Relaxed structures: Sn2H2Cl4

Hydrostatic pressure was applied to Sn2H2Cl4. The atoms and the lattice relaxed at each pressure.

Sn2H2Cl4 (P21/c), relaxed in LDA (CP2K) (doubtful: it relaxed to a cell whose proportions differ from the given one's by over 8%):
{"group": "P2_1/c", "cell": {"a": 7.261, "b": 6.231, "c": 8.201, "beta": 105.98}, "sites": [["Cl", "4e", 0.2169, 0.6075, 0.4607], ["Cl", "4e", 0.4092, 0.1273, 0.6649], ["H", "4e", 0.1896, 0.0681, 0.2636], ["Sn", "4e", 0.1649, 0.5212, 0.9492]]}

Sn2H2Cl4 (P21/c), at 0.5 GPa, relaxed in r2SCAN+rVV10 (our DFT code):
{"group": "P2_1/c", "cell": {"a": 7.475, "b": 6.092, "c": 8.63, "beta": 106.91}, "sites": [["Cl", "4e", 0.2136, 0.5983, 0.4514], ["Cl", "4e", 0.4121, 0.114, 0.6603], ["H", "4e", 0.1847, 0.0825, 0.2742], ["Sn", "4e", 0.163, 0.5196, 0.9508]]}

Sn2H2Cl4 (P21/c), at 0.5 GPa, relaxed in rVV10 (our DFT code):
{"group": "P2_1/c", "cell": {"a": 7.536, "b": 6.178, "c": 8.446, "beta": 106.96}, "sites": [["Cl", "4e", 0.2117, 0.5984, 0.4492], ["Cl", "4e", 0.4145, 0.1217, 0.664], ["H", "4e", 0.1897, 0.0815, 0.2653], ["Sn", "4e", 0.1638, 0.5172, 0.9476]]}

Sn2H2Cl4 (P21/c), at 0.5 GPa, relaxed in LDA (CP2K):
{"group": "P2_1/c", "cell": {"a": 7.226, "b": 6.098, "c": 8.132, "beta": 106.23}, "sites": [["Cl", "4e", 0.2165, 0.6003, 0.4575], ["Cl", "4e", 0.4129, 0.1275, 0.666], ["H", "4e", 0.1902, 0.0729, 0.2614], ["Sn", "4e", 0.1648, 0.5199, 0.9477]]}

Sn2H2Cl4 (P21/c), at 1 GPa, relaxed in r2SCAN+rVV10 (our DFT code):
{"group": "P2_1/c", "cell": {"a": 7.429, "b": 6.025, "c": 8.485, "beta": 107.0}, "sites": [["Cl", "4e", 0.2137, 0.595, 0.4502], ["Cl", "4e", 0.4151, 0.116, 0.6617], ["H", "4e", 0.1853, 0.0844, 0.2698], ["Sn", "4e", 0.1632, 0.5184, 0.9493]]}

Sn2H2Cl4 (P21/c), at 1 GPa, relaxed in rVV10 (our DFT code):
{"group": "P2_1/c", "cell": {"a": 7.496, "b": 6.103, "c": 8.343, "beta": 107.09}, "sites": [["Cl", "4e", 0.2114, 0.5946, 0.4474], ["Cl", "4e", 0.4171, 0.1229, 0.6653], ["H", "4e", 0.1906, 0.0837, 0.2622], ["Sn", "4e", 0.1637, 0.516, 0.9462]]}

Sn2H2Cl4 (P21/c), at 1 GPa, relaxed in LDA (CP2K):
{"group": "P2_1/c", "cell": {"a": 7.195, "b": 6.005, "c": 8.065, "beta": 106.42}, "sites": [["Cl", "4e", 0.2159, 0.5951, 0.4548], ["Cl", "4e", 0.416, 0.1274, 0.6671], ["H", "4e", 0.1912, 0.077, 0.2594], ["Sn", "4e", 0.1647, 0.5188, 0.9463]]}

Sn2H2Cl4 (P21/c), at 1.5 GPa, relaxed in r2SCAN+rVV10 (our DFT code):
{"group": "P2_1/c", "cell": {"a": 7.39, "b": 5.971, "c": 8.371, "beta": 107.07}, "sites": [["Cl", "4e", 0.2135, 0.5922, 0.4489], ["Cl", "4e", 0.4176, 0.1173, 0.6627], ["H", "4e", 0.1859, 0.0861, 0.2663], ["Sn", "4e", 0.1633, 0.5174, 0.9478]]}

Sn2H2Cl4 (P21/c), at 1.5 GPa, relaxed in rVV10 (our DFT code):
{"group": "P2_1/c", "cell": {"a": 7.457, "b": 6.045, "c": 8.252, "beta": 107.17}, "sites": [["Cl", "4e", 0.211, 0.5917, 0.4459], ["Cl", "4e", 0.4195, 0.1239, 0.6661], ["H", "4e", 0.1917, 0.0855, 0.2593], ["Sn", "4e", 0.1637, 0.5148, 0.9448]]}

Sn2H2Cl4 (P21/c), at 1.5 GPa, relaxed in LDA (CP2K):
{"group": "P2_1/c", "cell": {"a": 7.17, "b": 5.946, "c": 7.991, "beta": 106.55}, "sites": [["Cl", "4e", 0.2156, 0.5921, 0.4531], ["Cl", "4e", 0.4182, 0.1283, 0.6678], ["H", "4e", 0.1917, 0.079, 0.2568], ["Sn", "4e", 0.1646, 0.5178, 0.945]]}

Sn2H2Cl4 (P21/c), at 2 GPa, relaxed in r2SCAN+rVV10 (our DFT code):
{"group": "P2_1/c", "cell": {"a": 7.357, "b": 5.927, "c": 8.272, "beta": 107.13}, "sites": [["Cl", "4e", 0.2133, 0.5902, 0.4477], ["Cl", "4e", 0.4197, 0.1186, 0.6636], ["H", "4e", 0.1866, 0.0876, 0.2632], ["Sn", "4e", 0.1634, 0.5164, 0.9466]]}

Sn2H2Cl4 (P21/c), at 2 GPa, relaxed in rVV10 (our DFT code):
{"group": "P2_1/c", "cell": {"a": 7.424, "b": 5.999, "c": 8.17, "beta": 107.25}, "sites": [["Cl", "4e", 0.2107, 0.5895, 0.4445], ["Cl", "4e", 0.4215, 0.125, 0.6668], ["H", "4e", 0.1928, 0.087, 0.2566], ["Sn", "4e", 0.1636, 0.5137, 0.9434]]}

Sn2H2Cl4 (P21/c), at 2 GPa, relaxed in LDA (CP2K):
{"group": "P2_1/c", "cell": {"a": 7.143, "b": 5.895, "c": 7.927, "beta": 106.66}, "sites": [["Cl", "4e", 0.2152, 0.5895, 0.4514], ["Cl", "4e", 0.4202, 0.1288, 0.6685], ["H", "4e", 0.1926, 0.0813, 0.2547], ["Sn", "4e", 0.1644, 0.5168, 0.9438]]}
